Crystal record: Ca3Fe2TiO8 (P21)

The starting structure is Materials Project mp-1227734.

Method
VASP relaxed the atoms and the lattice in PBE+U, with PBE PAW potentials (O, Ca_pv, Ti_pv, Fe_pv), a 520 eV cutoff, Gaussian smearing of 0.05 eV, U = 5.3 eV on Fe d and 4×4×2 k-points along the computed cell's own vectors. r2SCAN was run once at that geometry, with no U, from the same starting spins. The spins are collinear and spin–orbit coupling is left out, so no moment has an orbital part. An atom's moment is the part within a sphere round it, so the atoms' moments needn't add up to the cell's. In a test, such moments on V to Ni lay typically 0.2 to 0.4 μB from measured ordered moments. In a test, a search of spin orders like the one below ended with antiparallel spins for three in four known antiferromagnets, and with parallel ones for seven in eight ferromagnets.

Computing times, on virtual CPUs of a shared server
Method | k-points | Work | Runs | Total CPU time
PBE+U (VASP) | 4×4×2 | 1 cell of 28 atoms, relaxed | 6 | 5.2 h
r2SCAN (VASP) | 4×4×2 | 1 cell of 28 atoms, fixed geometry | 1 | 95 min
A total includes any relaxation, mostly from another method's geometry, and further runs for band edges, spin states, other properties or references, whose cells and meshes can differ.

The PBE+U formation energy is against the pure elements, each relaxed by the same method but with no U on Fe. It includes the fitted corrections of Wang et al. (2021) that the Materials Project uses: −0.687 eV for each O and −2.256 eV for each Fe. In a test on known compounds, such values lay typically 0.05 eV per atom from measured enthalpies, and over 0.18 in one case of ten. It doesn't show whether the crystal is stable against other compounds.

Structure
The crystal is monoclinic (P21). Its 28-atom cell in extended XYZ format, in Å:
28
Lattice="5.5573 0 0.0013 0 5.5198 0 -0.0053 0 11.2693" pbc="T T T"
O 0.166 4.267 7.271
O 0.128 4.304 3.994
O 5.386 1.507 3.999
O 5.424 1.544 7.276
O 2.909 3.958 7.925
O 2.97 3.997 3.331
O 2.643 1.198 3.346
O 2.582 1.237 7.94
O 3.469 3.301 11.266
O 2.083 0.541 0.004
O 4.585 0.162 9.628
O 4.611 0.178 1.62
O 0.967 2.922 1.643
O 0.941 2.938 9.651
O 3.662 5.402 5.612
O 1.891 2.643 5.658
Ca 4.298 2.566 9.167
Ca 4.297 2.553 2.093
Ca 1.254 5.326 2.104
Ca 1.255 5.313 9.177
Ca 4.298 2.952 5.639
Ca 1.254 0.192 5.631
Ti 4.07 5.5 3.799
Ti 1.482 2.74 7.472
Fe 3.82 5.207 0.003
Fe 1.732 2.447 11.268
Fe 4.13 5.508 7.577
Fe 1.422 2.748 3.693

Spin moments in μB, in the same order of atoms:
PBE+U: −0.09 0.08 0.09 −0.08 −0.09 0.08 0.09 −0.08 −0.01 0.01 0.08 0.16 −0.08 −0.16 −0.06 0.06 0.00 0.00 0.00 0.00 0.00 0.00 0.05 −0.05 4.15 −4.15 −4.27 4.27
r2SCAN: −0.12 0.10 0.12 −0.10 −0.11 0.10 0.11 −0.10 −0.01 0.01 0.10 0.20 −0.10 −0.20 −0.08 0.08 0.00 −0.01 0.00 0.01 0.00 0.00 0.06 −0.06 3.90 −3.90 −4.09 4.09

Results
Property | Method and value
Net spin moment of the 28-atom cell | PBE+U gives 0.00 μB, r2SCAN gives 0.00 μB
Formation energy | PBE+U gives −2.860 eV/atom
Volume | PBE+U gives 12.35 Å³ per atom

In PBE+U the state given has antiparallel spins that cancel, and a gap at the computed k-points. Its spins started with sizes of 5 μB on Fe. The crystal was first relaxed from a start with parallel spins, and two other patterns of signs were then tried at that geometry. The lower lay 82 meV per atom of Fe below the first state, so it was relaxed in its turn and is the one given. The first had parallel spins, with a net moment of 20.00 μB for this cell. An order that wasn't tried may lie lower. The relaxation kept the symmetry of the atoms and their starting spins. Any distortions of under 0.02 Å were then averaged out.